Relaxed structures: Ga3AlN2Sb2

One point defect at a time was put into Ga3AlN2Sb2: Ga vacancy (site 1 of 6); Sb-on-Ga antisite (site 6 of 6). The perfect cell has 32 atoms. Its lattice was held, and the atoms relaxed.

A neutral Ga vacancy (site 1 of 6) in Ga3AlN2Sb2 (P1), 32-atom cell, relaxed in r2SCAN (doubtful: the result may have an error that comes from the set-up or the analysis):
31
Lattice="0 -6.5587 0 -2.2216 0 7.0453 -11.208 1.6397 -6.1574" pbc="T T T"
Ga -11.19 -3.28 -5.567
Ga -11.097 0.002 -5.57
N -9.334 -3.281 -4.836
N -9.316 0.002 -4.818
N -11.652 -4.911 -4.683
N -11.64 -1.648 -4.679
Ga -9.603 -4.967 -3.851
Ga -9.612 -1.591 -3.855
Sb -7.098 -4.923 -2.447
Sb -7.106 -1.637 -2.45
Sb -10.477 -5.089 -1.139
Sb -10.476 -1.465 -1.137
Ga -7.975 -4.991 0.218
Ga -7.965 -1.571 0.218
Sb -3.914 -4.905 0.839
Sb -3.922 -1.651 0.838
Ga -10.234 -3.277 0.897
N -8.247 -3.28 1.236
N -7.791 -0.001 1.225
Al -2.069 -3.274 2.256
Al -2.082 -0.005 2.252
Al -7.717 -0.002 3.04
Al -7.761 -3.279 3.064
Sb -5.158 -3.276 3.559
Sb -5.144 -0.007 3.623
Ga -2.072 -3.272 4.779
Ga -2.087 -0.007 4.779
Ga -4.592 -4.907 5.719
Ga -4.591 -1.65 5.739
N -2.63 -4.915 5.752
N -2.644 -1.644 5.766

A neutral Ga vacancy (site 1 of 6) in Ga3AlN2Sb2 (P1), 32-atom cell, relaxed in PBEsol (doubtful: the result may have an error that comes from the set-up or the analysis):
31
Lattice="0 -6.5102 0 -2.1983 0 7.0387 -11.1334 1.6276 -6.1653" pbc="T T T"
Ga -11.123 -3.256 -5.648
Ga -11.06 0 -5.62
N -9.244 -3.257 -4.894
N -9.288 0.001 -4.797
Ga -9.665 -4.91 -3.867
Ga -9.661 -1.6 -3.867
Sb -7.152 -4.885 -2.384
Sb -7.151 -1.625 -2.39
Ga -2.435 -4.879 -1.336
Ga -2.437 -1.63 -1.313
Sb -10.492 -5.054 -1.185
Sb -10.481 -1.456 -1.178
Ga -7.324 -1.606 0.346
Ga -7.282 -4.901 0.355
Sb -4.025 -4.873 0.798
Ga -10.014 -3.266 0.847
Sb -4.03 -1.631 0.798
N -7.675 0.003 1.244
N -8.026 -3.257 1.258
N -0.504 -6.49 1.425
N -0.5 -3.276 1.425
Al -2.14 -3.253 2.23
Al -2.148 -0.001 2.227
Al -7.693 -3.255 3.145
Al -7.696 0 3.086
Sb -5.089 -3.248 3.541
Sb -5.106 -0.008 3.584
Ga -2.067 -3.241 4.759
Ga -2.082 -0.013 4.756
N -2.672 -4.879 5.703
N -2.689 -1.63 5.738

A neutral Sb-on-Ga antisite (site 6 of 6) in Ga3AlN2Sb2 (P1), 32-atom cell, relaxed in r2SCAN (doubtful: the result may have an error that comes from the set-up or the analysis):
32
Lattice="0 -6.5587 0 -2.2216 0 7.0453 -11.208 1.6397 -6.1574" pbc="T T T"
Ga -11.153 -3.258 -5.636
Ga -11.157 -0.014 -5.635
N -9.277 -3.258 -5.017
N -9.281 -0.013 -5.017
N -11.54 -4.915 -4.698
N -11.578 -1.636 -4.682
Ga -9.491 -4.915 -3.991
Ga -9.551 -1.635 -3.912
Sb -7.239 -4.915 -2.357
Sb -7.262 -1.632 -2.35
Ga -2.613 -4.895 -1.288
Ga -2.62 -1.656 -1.291
Sb -10.737 -1.633 -1.27
Sb -10.512 -4.912 -1.236
Ga -7.109 -4.915 0.613
Ga -7.112 -1.627 0.58
Ga -10.013 -3.191 0.823
Ga -10.02 -0.075 0.822
Sb -3.974 -4.892 0.931
Sb -3.978 -1.659 0.937
N -8.145 -3.255 1.327
N -8.148 -0.009 1.323
Al -2.088 0.013 1.961
Al -2.061 -3.285 2.225
Al -7.917 -3.251 3.198
Al -7.926 -0.016 3.193
Sb -5.347 -3.277 3.694
Sb -5.366 0.007 3.738
Ga -2.218 -3.275 4.7
Sb -2.097 0.003 4.652
N -2.827 -4.902 5.747
N -2.831 -1.65 5.747

A neutral Sb-on-Ga antisite (site 6 of 6) in Ga3AlN2Sb2 (P1), 32-atom cell, relaxed in PBEsol (doubtful: the result may have an error that comes from the set-up or the analysis):
32
Lattice="0 -6.5102 0 -2.1983 0 7.0387 -11.1334 1.6276 -6.1653" pbc="T T T"
Ga -11.064 -3.24 -5.65
Ga -11.097 -0.02 -5.629
N -9.181 -3.23 -5.038
N -9.201 -0.021 -5.036
N -11.449 -4.879 -4.68
N -11.499 -1.638 -4.667
Ga -9.409 -4.881 -4.007
Ga -9.471 -1.625 -3.919
Sb -7.177 -4.872 -2.351
Sb -7.203 -1.615 -2.339
Sb -10.391 -4.855 -1.267
Sb -10.695 -1.612 -1.34
Ga -2.641 -4.911 -1.241
Ga -2.657 -1.628 -1.245
Ga -7.007 -1.598 0.549
Ga -7.049 -4.864 0.567
Ga -9.907 -3.129 0.776
Ga -9.93 -0.088 0.773
Sb -4.106 -4.851 0.941
Sb -4.009 -1.637 1.001
N -8.029 -3.213 1.284
N -8.043 0.004 1.273
Al -2.082 0.106 1.977
Al -2.053 -3.344 2.259
Al -7.821 -3.213 3.168
Al -7.843 -0.009 3.155
Sb -5.26 -3.27 3.693
Sb -5.282 -0.007 3.69
Sb -2.066 -0.021 4.646
Ga -2.27 -3.262 4.721
N -2.832 -4.888 5.76
N -2.854 -1.654 5.777
